Crystal record: NaIO2Cl2 (Cmcm)

NaIO2Cl2 was built from NaIO2F2 (Cmcm) by replacing F by Cl.

How was it computed?
We optimised the atoms and lattice with plane-wave PBEsol in Quantum ESPRESSO, keeping the symmetry. We then ran the hybrid HSE06@PBE (GPAW) on the result. For comparison we relaxed it with the machine-learned potential SevenNet-0.

Computing times, on virtual CPUs of a shared Intel Xeon server
Method | k-points | One run
PBEsol (Quantum ESPRESSO) | 4×4×3 | 2.7 min on 2 CPUs
LAK (VASP) | 4×4×3 | not given
HSE06@PBE (GPAW) | 2×2×2 | not given
SevenNet-0 | n/a | under 1 s on 1 CPU
One run is the wall time to compute the 12-atom cell from scratch, at fixed geometry with those k-points, plus any analysis of its bands, orbitals and charges, which differs between methods.

The cell's proportions changed by 25% as it relaxed. Spin-orbit coupling is left out of the properties listed below, though the crystal holds I. The formation energy's elemental references include the I2 molecule.

What does the calculation predict?
Property | Method and value
Band gap (eV) | PBEsol gives 2.89, HSE06@PBE gives 4.10
Formation energy (eV/atom) | PBEsol gives −0.850, SevenNet-0 gives −0.843
Volume per atom (Å³) | PBEsol gives 21.45, SevenNet-0 gives 23.45
Bulk modulus (GPa) | SevenNet-0 gives 11
Harmonic-mean electron mass (m_e) | PBEsol gives 0.954

In PBEsol the gap is nearly direct; the valence edge is mainly Cl p; the conduction edge is mainly I p and Cl p. Local-orbital vdW-DF2 in the program SIESTA disagrees on the band gap, giving 1.47 eV.

What is known of its stability?
At 0 K, SevenNet-0 finds no imaginary vibration in a supercell of 48 atoms.

Where are the atoms?
The crystal is orthorhombic (Cmcm). Its primitive cell in fractional coordinates:
a, b, c = 5.868, 5.868, 7.61 Å; α, β, γ = 90°, 90°, 79.33°
O 0.3096 0.6904 0.0618
O 0.3096 0.6904 0.4382
O 0.6904 0.3096 0.9382
O 0.6904 0.3096 0.5618
Cl 0.2514 0.1851 0.75
Cl 0.8149 0.7486 0.75
Cl 0.1851 0.2514 0.25
Cl 0.7486 0.8149 0.25
Na 0 0 0
Na 0 0 0.5
I 0.4556 0.5444 0.25
I 0.5444 0.4556 0.75